Relaxed structures: MoRuSi

In MoRuSi, every Mo atom was replaced by Ti, V or Nb. Each began in the structure of MoRuSi, and the atoms and the lattice relaxed within its symmetry.

MoRuSi (I4mm), relaxed in PBEsol (our DFT code):
{"group": "I4mm", "cell": {"a": 2.869, "c": 9.728}, "sites": [["Mo", "2a", 0, 0, 0.0008], ["Ru", "2a", 0, 0, 0.6875], ["Si", "2a", 0, 0, 0.3292]]}

MoRuSi (I4mm), relaxed in AM05 (VASP):
{"group": "I4mm", "cell": {"a": 2.865, "c": 9.707}, "sites": [["Mo", "2a", 0, 0, 0.0009], ["Ru", "2a", 0, 0, 0.6873], ["Si", "2a", 0, 0, 0.3294]]}

MoRuSi (I4mm), relaxed in r2SCAN+D3(BJ)-ATM (our DFT code):
{"group": "I4mm", "cell": {"a": 2.867, "c": 9.77}, "sites": [["Mo", "2a", 0, 0, 0.0007], ["Ru", "2a", 0, 0, 0.6887], ["Si", "2a", 0, 0, 0.3282]]}

MoRuSi (I4mm), relaxed in TM (VASP):
{"group": "I4mm", "cell": {"a": 2.877, "c": 9.759}, "sites": [["Mo", "2a", 0, 0, 0.0004], ["Ru", "2a", 0, 0, 0.6881], ["Si", "2a", 0, 0, 0.3291]]}

MoRuSi (I4mm), relaxed in optB88-vdW (SIESTA):
{"group": "I4mm", "cell": {"a": 2.911, "c": 9.864}, "sites": [["Mo", "2a", 0, 0, 0.0009], ["Ru", "2a", 0, 0, 0.6871], ["Si", "2a", 0, 0, 0.3296]]}

TiRuSi (I4mm), relaxed in r2SCAN (our DFT code):
{"group": "I4mm", "cell": {"a": 2.963, "c": 9.434}, "sites": [["Ru", "2a", 0, 0, 0.685], ["Si", "2a", 0, 0, 0.3243], ["Ti", "2a", 0, 0, 0.0082]]}

TiRuSi (I4mm), relaxed in PBEsol (our DFT code):
{"group": "I4mm", "cell": {"a": 2.956, "c": 9.34}, "sites": [["Ru", "2a", 0, 0, 0.6839], ["Si", "2a", 0, 0, 0.3255], ["Ti", "2a", 0, 0, 0.0082]]}

TiRuSi (I4mm), relaxed in r2SCAN+D3(BJ)-ATM (our DFT code):
{"group": "I4mm", "cell": {"a": 2.954, "c": 9.405}, "sites": [["Ru", "2a", 0, 0, 0.685], ["Si", "2a", 0, 0, 0.3246], ["Ti", "2a", 0, 0, 0.008]]}

TiRuSi (I4mm), relaxed in TM (VASP):
{"group": "I4mm", "cell": {"a": 2.966, "c": 9.373}, "sites": [["Ru", "2a", 0, 0, 0.6847], ["Si", "2a", 0, 0, 0.3255], ["Ti", "2a", 0, 0, 0.0075]]}

TiRuSi (I4mm), relaxed in optB88-vdW (SIESTA):
{"group": "I4mm", "cell": {"a": 3.004, "c": 9.455}, "sites": [["Ru", "2a", 0, 0, 0.6828], ["Si", "2a", 0, 0, 0.3263], ["Ti", "2a", 0, 0, 0.0085]]}

VRuSi (I4mm), relaxed in PBEsol (our DFT code):
{"group": "I4mm", "cell": {"a": 2.871, "c": 9.125}, "sites": [["Ru", "2a", 0, 0, 0.6795], ["Si", "2a", 0, 0, 0.3347], ["V", "2a", 0, 0, 0.0034]]}

VRuSi (I4mm), relaxed in r2SCAN+D3(BJ)-ATM (our DFT code):
{"group": "I4mm", "cell": {"a": 2.87, "c": 9.152}, "sites": [["Ru", "2a", 0, 0, 0.6803], ["Si", "2a", 0, 0, 0.334], ["V", "2a", 0, 0, 0.0033]]}

VRuSi (I4mm), relaxed in TM (VASP):
{"group": "I4mm", "cell": {"a": 2.878, "c": 9.182}, "sites": [["Ru", "2a", 0, 0, 0.6803], ["Si", "2a", 0, 0, 0.3342], ["V", "2a", 0, 0, 0.0031]]}

VRuSi (I4mm), relaxed in optB88-vdW (SIESTA):
{"group": "I4mm", "cell": {"a": 2.916, "c": 9.269}, "sites": [["Ru", "2a", 0, 0, 0.679], ["Si", "2a", 0, 0, 0.335], ["V", "2a", 0, 0, 0.0036]]}

NbRuSi (I4mm), relaxed in PBEsol (our DFT code):
{"group": "I4mm", "cell": {"a": 2.913, "c": 10.019}, "sites": [["Nb", "2a", 0, 0, 0.003], ["Ru", "2a", 0, 0, 0.6934], ["Si", "2a", 0, 0, 0.3211]]}

NbRuSi (I4mm), relaxed in AM05 (VASP):
{"group": "I4mm", "cell": {"a": 2.908, "c": 9.987}, "sites": [["Nb", "2a", 0, 0, 0.0031], ["Ru", "2a", 0, 0, 0.6931], ["Si", "2a", 0, 0, 0.3215]]}

NbRuSi (I4mm), relaxed in r2SCAN+D3(BJ)-ATM (our DFT code):
{"group": "I4mm", "cell": {"a": 2.914, "c": 10.07}, "sites": [["Nb", "2a", 0, 0, 0.0028], ["Ru", "2a", 0, 0, 0.6946], ["Si", "2a", 0, 0, 0.3202]]}

NbRuSi (I4mm), relaxed in TM (VASP):
{"group": "I4mm", "cell": {"a": 2.921, "c": 10.036}, "sites": [["Nb", "2a", 0, 0, 0.0025], ["Ru", "2a", 0, 0, 0.6937], ["Si", "2a", 0, 0, 0.3214]]}

NbRuSi (I4mm), relaxed in optB88-vdW (SIESTA):
{"group": "I4mm", "cell": {"a": 2.957, "c": 10.132}, "sites": [["Nb", "2a", 0, 0, 0.003], ["Ru", "2a", 0, 0, 0.6929], ["Si", "2a", 0, 0, 0.3218]]}

VRuSi (I4mm), held on the lattice of MoRuSi, relaxed in r2SCAN (our DFT code):
{"group": "I4mm", "cell": {"a": 2.874, "c": 9.797}, "sites": [["Ru", "2a", 0, 0, 0.6843], ["Si", "2a", 0, 0, 0.3296], ["V", "2a", 0, 0, 0.0037]]}

VRuSi (I4mm), held on the lattice of MoRuSi, relaxed in PBEsol (our DFT code):
{"group": "I4mm", "cell": {"a": 2.869, "c": 9.728}, "sites": [["Ru", "2a", 0, 0, 0.6823], ["Si", "2a", 0, 0, 0.3311], ["V", "2a", 0, 0, 0.0042]]}

VRuSi (I4mm), held on the lattice of MoRuSi, relaxed in r2SCAN+D3(BJ)-ATM (our DFT code):
{"group": "I4mm", "cell": {"a": 2.867, "c": 9.77}, "sites": [["Ru", "2a", 0, 0, 0.6839], ["Si", "2a", 0, 0, 0.33], ["V", "2a", 0, 0, 0.0037]]}

VRuSi (I4mm), held on the lattice of MoRuSi, relaxed in TM (VASP):
{"group": "I4mm", "cell": {"a": 2.877, "c": 9.76}, "sites": [["Ru", "2a", 0, 0, 0.6833], ["Si", "2a", 0, 0, 0.3308], ["V", "2a", 0, 0, 0.0035]]}

VRuSi (I4mm), held on the lattice of MoRuSi, relaxed in optB88-vdW (SIESTA):
{"group": "I4mm", "cell": {"a": 2.911, "c": 9.865}, "sites": [["Ru", "2a", 0, 0, 0.6813], ["Si", "2a", 0, 0, 0.3316], ["V", "2a", 0, 0, 0.0046]]}
